Relaxed structures: Ir2CoZn

In Ir2CoZn, one Zn atom in 9 was replaced by Al, In or Au. All runs used one cell of 36 atoms, in which the atoms and the lattice relaxed.

Ir2CoZn (Cm), spin-polarized, relaxed in PBEsol:
{"group": "Cm", "cell": {"a": 4.661, "b": 2.692, "c": 8.498, "beta": 100.52}, "sites": [["Co", "2a", 0.5, 0.5, 0.9999], ["Ir", "2a", 0.086, 0.5, 0.7576], ["Ir", "2a", 0.414, 0, 0.2422], ["Zn", "2a", 0.1666, 0, 0.5001]]}

Al substituting for Zn in Ir2CoZn (Cm), 1 in 9, spin-polarized, relaxed in PBEsol:
36
Lattice="8.0907 -0.0014 -0.0012 4.0466 -7.0089 0 -1.3471 -0.7777 -8.3246" pbc="T T T"
Co 4.026 -5.448 -8.316
Co 2.69 -3.134 -8.316
Co 5.39 -3.118 -8.321
Ir 2.698 -6.227 -6.266
Ir 5.4 -6.231 -6.314
Ir 8.091 -6.231 -6.314
Ir 1.351 -3.895 -6.266
Ir 4.046 -3.894 -6.267
Ir 6.744 -3.891 -6.316
Ir -0.002 -1.558 -6.315
Ir 2.699 -1.553 -6.314
Ir 5.398 -1.559 -6.316
Zn 4.065 -7.033 -4.164
Zn 6.744 -7.009 -4.167
Zn 9.423 -7.035 -4.164
Al 2.698 -4.673 -4.15
Zn 5.425 -4.676 -4.164
Zn 8.061 -4.676 -4.164
Zn 1.337 -2.308 -4.164
Zn 4.059 -2.309 -4.164
Zn 6.743 -2.337 -4.162
Ir 10.789 -6.233 -2.057
Ir 4.049 -3.892 -2.056
Ir 9.438 -3.894 -2.057
Ir 5.399 -6.231 -2.014
Ir 8.088 -6.233 -2.017
Ir 6.742 -3.892 -2.007
Ir 2.699 -1.554 -2.014
Ir 5.395 -1.56 -2.007
Ir 8.089 -1.56 -2.008
Co 4.045 -6.992 -0.002
Co 9.444 -7 -0.003
Co 2.709 -4.666 -0.007
Co 8.102 -4.675 -0.003
Co 1.363 -2.346 -0.002
Co 2.695 -0.002 -0.001

In substituting for Zn in Ir2CoZn (Cm), 1 in 9, spin-polarized, relaxed in PBEsol:
36
Lattice="8.1055 -0.0015 -0.0016 4.054 -7.0218 0 -1.3491 -0.7789 -8.3912" pbc="T T T"
Co 4.075 -5.48 -8.387
Co 6.743 -5.486 -8.381
Co 2.697 -3.093 -8.387
Co 4.026 -0.779 -8.381
Ir 2.704 -6.271 -6.396
Ir 8.111 -6.24 -6.354
Ir 1.326 -3.885 -6.396
Ir 4.081 -3.886 -6.4
Ir 6.757 -3.903 -6.374
Ir 0.005 -1.558 -6.363
Ir 5.404 -1.559 -6.374
Ir 5.403 -6.241 -6.347
Ir 2.702 -1.563 -6.347
Zn 4.079 -7.07 -4.197
Zn 9.434 -7.073 -4.199
Zn 6.758 -7.021 -4.192
In 2.705 -4.68 -4.194
Zn 5.462 -4.676 -4.197
Zn 8.05 -4.678 -4.199
Zn 1.322 -2.295 -4.197
Zn 4.087 -2.294 -4.197
Zn 6.753 -2.343 -4.202
Ir 10.807 -6.274 -1.996
Ir 5.402 -6.239 -2.035
Ir 8.111 -6.24 -2.035
Ir 4.081 -3.886 -1.991
Ir 6.756 -3.906 -2.024
Ir 9.429 -3.888 -1.996
Ir 2.703 -1.565 -2.035
Ir 5.401 -1.559 -2.024
Ir 8.108 -1.561 -2.039
Co 6.763 -7.018 -0.002
Co 10.803 -4.686 -0.001
Co 1.341 -2.31 -0.005
Co 6.773 -2.331 -0.01
Co 0.021 -0.025 -0.005

Au substituting for Zn in Ir2CoZn (Cm), 1 in 9, spin-polarized, relaxed in PBEsol:
36
Lattice="8.0675 -0.0004 -0.0005 4.0341 -6.9873 0 -1.3441 -0.776 -8.4369" pbc="T T T"
Co 9.382 -5.452 -8.423
Co 6.708 -5.437 -8.429
Co 1.347 -0.775 -8.43
Co 4.024 -0.789 -8.429
Ir 2.693 -6.224 -6.465
Ir 1.335 -3.872 -6.465
Ir 4.045 -3.875 -6.466
Ir 5.381 -6.212 -6.386
Ir 8.064 -6.213 -6.386
Ir 6.723 -3.883 -6.393
Ir 0.002 -1.552 -6.387
Ir 5.377 -1.552 -6.393
Ir 2.69 -1.55 -6.386
Zn 4.039 -6.984 -4.219
Zn 6.723 -6.987 -4.209
Zn 9.407 -6.987 -4.221
Au 2.688 -4.659 -4.227
Zn 5.379 -4.662 -4.217
Zn 8.066 -4.663 -4.221
Zn 1.35 -2.327 -4.219
Zn 4.031 -2.327 -4.217
Zn 6.721 -2.331 -4.225
Ir 6.725 -3.885 -2.053
Ir 8.07 -1.551 -2.06
Ir 5.377 -1.549 -2.053
Ir 5.38 -6.212 -2.036
Ir 8.067 -6.212 -2.034
Ir 10.758 -6.223 -1.978
Ir 4.042 -3.878 -1.968
Ir 9.403 -3.875 -1.978
Ir 2.689 -1.551 -2.036
Co 5.425 -4.671 -0.008
Co 4.046 -2.283 -0.008
Co 6.738 -2.321 -0.013
Co 9.386 -2.303 -0.001
Co 8.077 -0.036 -0.001
